Relaxed structures: Hg2SeTe

In Hg2SeTe, every Hg atom was replaced by Cd or Pb. Each began in the structure of Hg2SeTe, and the atoms and the lattice relaxed within its symmetry.

Pb2SeTe (P3m1), unstable to distortion according to a learned potential, relaxed in PBEsol (Quantum ESPRESSO):
{"group": "P3m1", "cell": {"a": 5.28, "c": 6.379}, "sites": [["Pb", "1a", 0, 0, 0.9638], ["Pb", "1c", "2/3", "1/3", 0.4353], ["Se", "1a", 0, 0, 0.4264], ["Te", "1c", "2/3", "1/3", 0.9246]]}

Cd2SeTe (P3m1), held on the lattice of Hg2SeTe, relaxed in PBEsol (Quantum ESPRESSO):
{"group": "P3m1", "cell": {"a": 4.477, "c": 7.337}, "sites": [["Cd", "1a", 0, 0, 0.0161], ["Cd", "1c", "2/3", "1/3", 0.4847], ["Se", "1a", 0, 0, 0.3776], ["Te", "1c", "2/3", "1/3", 0.8717]]}
